Relaxed structures: Y5SiSe4

One point defect at a time was put into Y5SiSe4: Se vacancy; Y vacancy (next to 5 Se and 1 Si); Se interstitial. The perfect cell has 30 atoms. Its lattice was held, and the atoms relaxed.

A neutral Se vacancy in Y5SiSe4 (I4/m), 30-atom cell, relaxed in r2SCAN:
29
Lattice="0 9.167 0 9.167 0 0 -4.5835 4.5835 -8.6638" pbc="T T T"
Y -1.943 3.699 -5.763
Si 4.57 4.588 -5.784
Y 1.918 5.481 -5.809
Se -0.892 6.391 -5.782
Y 5.474 7.224 -5.774
Se 2.78 8.286 -5.775
Y -0.001 9.163 -5.771
Se -2.777 10.057 -5.75
Y 3.691 11.112 -5.77
Se 0.88 11.944 -5.782
Se 3.692 1.808 -2.881
Y 0.891 2.64 -2.89
Se 7.364 3.702 -2.889
Y 4.583 4.579 -2.893
Se 1.807 5.474 -2.913
Y -0.893 6.528 -2.894
Se 5.464 7.361 -2.882
Y 2.641 8.283 -2.901
Si -0.014 9.171 -2.879
Y 6.502 10.065 -2.855
Y 3.723 1.937 0
Se 0.926 2.763 0
Y 7.258 3.659 0
Si 4.609 4.601 0
Y 1.936 5.467 0
Se 8.266 6.359 0
Y 5.471 7.246 0
Se 2.767 8.284 0
Y 9.164 9.157 0

A neutral Se vacancy in Y5SiSe4 (I4/m), 30-atom cell, relaxed in PBEsol:
29
Lattice="0 9.0429 0 9.0429 0 0 -4.5215 4.5215 -8.5553" pbc="T T T"
Y -1.888 3.64 -5.69
Si 4.511 4.525 -5.711
Y 1.876 5.411 -5.719
Se -0.88 6.31 -5.713
Y 5.408 7.15 -5.7
Se 2.736 8.166 -5.708
Y -0.001 9.039 -5.7
Se -2.734 9.922 -5.679
Y 3.635 10.934 -5.694
Se 0.875 11.778 -5.712
Y 0.887 2.628 -2.855
Y 4.52 4.517 -2.855
Se 1.787 5.4 -2.877
Y -0.886 6.413 -2.861
Y 2.634 8.161 -2.865
Se 3.642 1.788 -2.843
Se 7.257 3.645 -2.848
Se 5.397 7.256 -2.843
Si -0.01 9.046 -2.844
Y 6.397 9.933 -2.836
Y 3.651 1.896 0
Se 0.911 2.718 0
Y 7.183 3.617 0
Si 4.545 4.541 0
Y 1.881 5.405 0
Se 8.145 6.285 0
Y 5.395 7.172 0
Se 2.721 8.172 0
Y 0.004 9.03 0

A neutral Y vacancy (next to 5 Se and 1 Si) in Y5SiSe4 (I4/m), 30-atom cell, relaxed in r2SCAN:
29
Lattice="0 9.167 0 9.167 0 0 -4.5835 4.5835 -8.6638" pbc="T T T"
Y -1.922 3.728 -5.806
Si 4.583 4.591 -5.769
Y 1.917 5.469 -5.817
Se -0.892 6.389 -5.771
Y 5.501 7.228 -5.82
Se 2.785 8.27 -5.767
Y 0 9.151 -5.804
Se -2.768 10.069 -5.766
Y 3.708 11.109 -5.777
Se 0.896 11.937 -5.763
Se 3.691 1.806 -2.893
Se 7.369 3.687 -2.896
Y 4.583 4.567 -2.86
Se 1.815 5.486 -2.898
Y -0.876 6.525 -2.887
Se 5.48 7.354 -2.901
Y 2.661 8.311 -2.857
Si -0.001 9.174 -2.895
Y 0.917 2.644 -2.844
Y 6.501 10.053 -2.846
Y 0.01 0.025 0
Se 6.39 0.888 0
Se 0.856 2.785 0
Y 7.201 3.681 0
Si 4.582 4.577 0
Y 1.951 5.439 0
Se 8.266 6.394 0
Y 5.441 7.264 0
Se 2.75 8.238 0

A neutral Y vacancy (next to 5 Se and 1 Si) in Y5SiSe4 (I4/m), 30-atom cell, relaxed in PBEsol:
29
Lattice="0 9.0429 0 9.0429 0 0 -4.5215 4.5215 -8.5553" pbc="T T T"
Y -1.876 3.665 -5.73
Si 4.518 4.528 -5.697
Y 1.869 5.403 -5.74
Se -0.884 6.308 -5.734
Y 5.428 7.156 -5.74
Se 2.744 8.158 -5.696
Y 0.002 9.029 -5.725
Se -2.726 9.936 -5.694
Y 3.65 10.933 -5.694
Se 0.887 11.77 -5.693
Se 7.265 3.636 -2.859
Se 1.795 5.414 -2.861
Y -0.871 6.411 -2.861
Se 5.408 7.249 -2.863
Si -0.003 9.049 -2.858
Se 3.637 1.786 -2.821
Y 0.906 2.635 -2.815
Y 4.524 4.507 -2.831
Y 2.646 8.187 -2.826
Y 6.39 9.924 -2.815
Y 9.042 0.024 0
Se 6.273 0.88 0
Se 0.888 2.731 0
Y 7.144 3.622 0
Si 4.512 4.477 0
Y 1.899 5.388 0
Se 8.153 6.312 0
Y 5.37 7.166 0
Se 2.718 8.16 0

A neutral Se interstitial in Y5SiSe4 (I4/m), 30-atom cell, relaxed in r2SCAN:
31
Lattice="0 9.167 0 9.167 0 0 -4.5835 4.5835 -8.6638" pbc="T T T"
Y 2.665 8.304 -8.655
Y 0.907 11.812 -8.647
Se -0.587 6.46 -5.976
Y -1.813 3.545 -5.923
Si 4.538 4.507 -5.946
Y 5.408 7.384 -5.947
Y 2.028 5.431 -5.842
Se 2.773 8.296 -5.796
Y 0.039 9.186 -5.809
Se -2.741 10.039 -5.813
Y 3.738 11.098 -5.847
Se 0.955 11.929 -5.79
Se 6.282 5.434 -4.449
Y -0.884 6.508 -2.955
Se 3.735 1.78 -2.938
Y 0.981 2.583 -2.924
Se 1.776 5.472 -2.93
Y 2.641 8.277 -2.912
Si 0.023 9.136 -2.937
Y 6.579 10.063 -2.929
Y 4.431 4.526 -2.807
Se 7.552 3.464 -2.724
Se 5.354 7.6 -2.717
Y 3.763 1.943 -0.053
Se 0.942 2.754 -0.073
Se 8.3 6.381 -0.074
Se 2.8 8.283 -0.06
Y 0.03 9.141 -0.051
Se 6.449 0.899 -0.044
Si 4.602 4.598 -0.005
Y 1.958 5.472 -0.029

A neutral Se interstitial in Y5SiSe4 (I4/m), 30-atom cell, relaxed in PBEsol:
31
Lattice="0 9.0429 0 9.0429 0 0 -4.5215 4.5215 -8.5553" pbc="T T T"
Y 2.658 8.191 -8.538
Si 0.018 9.056 -8.535
Y 0.917 11.676 -8.534
Y -1.726 3.488 -5.873
Si 4.481 4.443 -5.873
Se -0.622 6.382 -5.88
Y 5.35 7.327 -5.881
Y 1.967 5.375 -5.764
Y 3.682 10.901 -5.771
Se 2.724 8.168 -5.722
Y 0.046 9.073 -5.722
Se -2.689 9.922 -5.737
Se 0.971 11.764 -5.713
Se 6.158 5.327 -4.425
Se 3.688 1.745 -2.901
Y 0.978 2.572 -2.885
Se 1.741 5.399 -2.893
Y -0.897 6.407 -2.919
Y 2.621 8.151 -2.881
Si 0.021 9.017 -2.899
Y 6.468 9.941 -2.888
Se 7.435 3.444 -2.7
Y 4.357 4.456 -2.736
Se 5.303 7.464 -2.703
Se 0.926 2.716 -0.079
Se 8.192 6.305 -0.073
Se 2.767 8.168 -0.076
Y 0.033 9.02 -0.067
Se 6.369 0.891 -0.042
Y 3.704 1.889 -0.049
Y 1.909 5.41 -0.026
